Trigonal Al6P2AsSb3 from first principles

This crystal was built from Ga6P2AsSb3 (P3m1; itself made from GaP by substitution) by replacing Ga by Al.

Method
The geometry is from r2SCAN (our DFT code, 500 eV cutoff) under symmetry constraints. Single-point runs followed with the hybrid HSE06 (our DFT code).

Computing times, on virtual CPUs of a shared AMD EPYC server
Method | k-points | One run
r2SCAN (our DFT code) | 7×7×1 | 40 s on 1 CPU
r2SCAN+rVV10 (our DFT code) | 7×7×1 | 20 s on 1 CPU
TASK (VASP) | 7×7×1 | not given
r2SCAN0 (VASP) | 4×4×1 | not given
HSE06 (our DFT code) | 4×4×1 | 76 s on 1 CPU
HSE06 (VASP) | 4×4×1 | not given
One run is the wall time to compute the 12-atom cell from scratch, at fixed geometry with those k-points, plus any analysis of its bands, orbitals and charges, which differs between methods. Semilocal runs correct the energies, forces and stresses of HSE06 (our DFT code) and HSE06 (VASP) for a coarse k-mesh, and a single run's time leaves them out.

Spin-orbit coupling is left out of the properties listed below, though the crystal holds Sb. The formation energy's elemental references include orthorhombic P. For the thermal conductivity, force constants were fitted to randomly displaced supercells, with k-meshes of their own, for the phonons' Boltzmann equation with three-phonon, four-phonon and isotope scattering. The crystal is perfect, ordered and at its 0 K volume, and conduction and scattering by electrons are left out. With r2SCAN or PBEsol, half of about 90 measured crystals came within a fifth and nine in ten within a factor of 2, not counting the softest and most anharmonic, for which no value is given. A random alloy can conduct several times less than an ordered one, and tens of times less if its masses differ widely. A learned potential lacks long-range dipole forces, and is typically 10 to 25% from DFT. The HSE06 k-mesh is coarse, which can put its gap about 0.1 eV off.

Structure
The crystal is trigonal, P3m1 (No. 156), with a = 4.142 Å, c = 20.360 Å. Its sites are P 1a (0, 0, 0.6279), 1b (1/3, 2/3, 0.7784); Al 1a (0, 0, 0.9924), 1b (1/3, 2/3, 0.1724), 1c (2/3, 1/3, 0.3526), 1a (0, 0, 0.5111), 1b (1/3, 2/3, 0.6617), 1c (2/3, 1/3, 0.8120); As 1c (2/3, 1/3, 0.4734); Sb 1a (0, 0, 0.1227), 1b (1/3, 2/3, 0.3027), 1c (2/3, 1/3, 0.9427).

Properties
Method | Band gap (eV) | Formation energy (eV/atom) | Volume per atom (Å³) | Mean lattice thermal conductivity at 300 K (W/(m K))
r2SCAN | 0.67 | −0.414 | 25.21 | 24.0
HSE06 | 1.00 | n/a | n/a | n/a

In r2SCAN the gap is indirect; the valence edge is mainly Sb p; the conduction edge is mainly Al p. r2SCAN0 typically makes a semiconductor's gap 0.7 eV too wide. The hybrid r2SCAN0 in the program VASP disagrees on the band gap, giving 1.82 eV. PBEsol in our DFT code disagrees on the band gap, giving 0.28 eV.

Stability
At 0 K, r2SCAN finds no imaginary vibration at the zone centre.